Relaxed structures: SiC

Biaxial strain was applied to SiC in the (0001) plane. Positive strain is tensile. The atoms and the rest of the lattice relaxed, so that the only stress is the imposed one.

SiC (R3m), +1.5% biaxial strain in the (0001) plane, relaxed in PBE (VASP):
{"group": "R3m", "cell": {"a": 3.141, "c": 128.718}, "sites": [["C", "3a", 0, 0, 0.0147], ["C", "3a", 0, 0, 0.054], ["C", "3a", 0, 0, 0.1324], ["C", "3a", 0, 0, 0.1716], ["C", "3a", 0, 0, 0.25], ["C", "3a", 0, 0, 0.2892], ["C", "3a", 0, 0, 0.3677], ["C", "3a", 0, 0, 0.4265], ["C", "3a", 0, 0, 0.4854], ["C", "3a", 0, 0, 0.5442], ["C", "3a", 0, 0, 0.603], ["C", "3a", 0, 0, 0.6618], ["C", "3a", 0, 0, 0.7402], ["C", "3a", 0, 0, 0.7794], ["C", "3a", 0, 0, 0.8578], ["C", "3a", 0, 0, 0.8971], ["C", "3a", 0, 0, 0.9755], ["Si", "3a", 0, 0, 0.0392], ["Si", "3a", 0, 0, 0.1176], ["Si", "3a", 0, 0, 0.1568], ["Si", "3a", 0, 0, 0.2352], ["Si", "3a", 0, 0, 0.2745], ["Si", "3a", 0, 0, 0.3529], ["Si", "3a", 0, 0, 0.4117], ["Si", "3a", 0, 0, 0.4705], ["Si", "3a", 0, 0, 0.5294], ["Si", "3a", 0, 0, 0.5882], ["Si", "3a", 0, 0, 0.647], ["Si", "3a", 0, 0, 0.7254], ["Si", "3a", 0, 0, 0.7647], ["Si", "3a", 0, 0, 0.8431], ["Si", "3a", 0, 0, 0.8823], ["Si", "3a", 0, 0, 0.9607], ["Si", "3a", 0, 0, 0]]}

SiC (R3m), +3% biaxial strain in the (0001) plane, relaxed in PBE (VASP):
{"group": "R3m", "cell": {"a": 3.188, "c": 128.39}, "sites": [["C", "3a", 0, 0, 0.0245], ["C", "3a", 0, 0, 0.1029], ["C", "3a", 0, 0, 0.1421], ["C", "3a", 0, 0, 0.2205], ["C", "3a", 0, 0, 0.2598], ["C", "3a", 0, 0, 0.3381], ["C", "3a", 0, 0, 0.397], ["C", "3a", 0, 0, 0.4558], ["C", "3a", 0, 0, 0.5146], ["C", "3a", 0, 0, 0.5734], ["C", "3a", 0, 0, 0.6322], ["C", "3a", 0, 0, 0.7107], ["C", "3a", 0, 0, 0.75], ["C", "3a", 0, 0, 0.8284], ["C", "3a", 0, 0, 0.8676], ["C", "3a", 0, 0, 0.946], ["C", "3a", 0, 0, 0.9853], ["Si", "3a", 0, 0, 0.0001], ["Si", "3a", 0, 0, 0.0393], ["Si", "3a", 0, 0, 0.1177], ["Si", "3a", 0, 0, 0.1569], ["Si", "3a", 0, 0, 0.2354], ["Si", "3a", 0, 0, 0.2746], ["Si", "3a", 0, 0, 0.353], ["Si", "3a", 0, 0, 0.4118], ["Si", "3a", 0, 0, 0.4707], ["Si", "3a", 0, 0, 0.5295], ["Si", "3a", 0, 0, 0.5883], ["Si", "3a", 0, 0, 0.6471], ["Si", "3a", 0, 0, 0.7256], ["Si", "3a", 0, 0, 0.7648], ["Si", "3a", 0, 0, 0.8432], ["Si", "3a", 0, 0, 0.8824], ["Si", "3a", 0, 0, 0.9608]]}

SiC (R3m), +4.5% biaxial strain in the (0001) plane, relaxed in PBE (VASP):
{"group": "R3m", "cell": {"a": 3.234, "c": 128.085}, "sites": [["C", "3a", 0, 0, 0.0148], ["C", "3a", 0, 0, 0.054], ["C", "3a", 0, 0, 0.1324], ["C", "3a", 0, 0, 0.1716], ["C", "3a", 0, 0, 0.25], ["C", "3a", 0, 0, 0.2893], ["C", "3a", 0, 0, 0.3678], ["C", "3a", 0, 0, 0.4266], ["C", "3a", 0, 0, 0.4854], ["C", "3a", 0, 0, 0.5442], ["C", "3a", 0, 0, 0.6031], ["C", "3a", 0, 0, 0.6619], ["C", "3a", 0, 0, 0.7402], ["C", "3a", 0, 0, 0.7795], ["C", "3a", 0, 0, 0.8579], ["C", "3a", 0, 0, 0.8971], ["C", "3a", 0, 0, 0.9755], ["Si", "3a", 0, 0, 0.0391], ["Si", "3a", 0, 0, 0.1175], ["Si", "3a", 0, 0, 0.1568], ["Si", "3a", 0, 0, 0.2352], ["Si", "3a", 0, 0, 0.2744], ["Si", "3a", 0, 0, 0.3529], ["Si", "3a", 0, 0, 0.4117], ["Si", "3a", 0, 0, 0.4705], ["Si", "3a", 0, 0, 0.5293], ["Si", "3a", 0, 0, 0.5881], ["Si", "3a", 0, 0, 0.647], ["Si", "3a", 0, 0, 0.7254], ["Si", "3a", 0, 0, 0.7646], ["Si", "3a", 0, 0, 0.843], ["Si", "3a", 0, 0, 0.8823], ["Si", "3a", 0, 0, 0.9607], ["Si", "3a", 0, 0, 0.9999]]}

SiC (R3m), +4.5% biaxial strain in the (0001) plane, other dimensions held, relaxed in PBE (VASP):
{"group": "R3m", "cell": {"a": 3.234, "c": 129.073}, "sites": [["C", "3a", 0, 0, 0.0147], ["C", "3a", 0, 0, 0.054], ["C", "3a", 0, 0, 0.1324], ["C", "3a", 0, 0, 0.1716], ["C", "3a", 0, 0, 0.25], ["C", "3a", 0, 0, 0.2893], ["C", "3a", 0, 0, 0.3678], ["C", "3a", 0, 0, 0.4266], ["C", "3a", 0, 0, 0.4854], ["C", "3a", 0, 0, 0.5442], ["C", "3a", 0, 0, 0.603], ["C", "3a", 0, 0, 0.6619], ["C", "3a", 0, 0, 0.7402], ["C", "3a", 0, 0, 0.7795], ["C", "3a", 0, 0, 0.8579], ["C", "3a", 0, 0, 0.8971], ["C", "3a", 0, 0, 0.9755], ["Si", "3a", 0, 0, 0.0392], ["Si", "3a", 0, 0, 0.1176], ["Si", "3a", 0, 0, 0.1568], ["Si", "3a", 0, 0, 0.2352], ["Si", "3a", 0, 0, 0.2744], ["Si", "3a", 0, 0, 0.3529], ["Si", "3a", 0, 0, 0.4117], ["Si", "3a", 0, 0, 0.4705], ["Si", "3a", 0, 0, 0.5293], ["Si", "3a", 0, 0, 0.5882], ["Si", "3a", 0, 0, 0.647], ["Si", "3a", 0, 0, 0.7254], ["Si", "3a", 0, 0, 0.7646], ["Si", "3a", 0, 0, 0.843], ["Si", "3a", 0, 0, 0.8823], ["Si", "3a", 0, 0, 0.9607], ["Si", "3a", 0, 0, 0.9999]]}
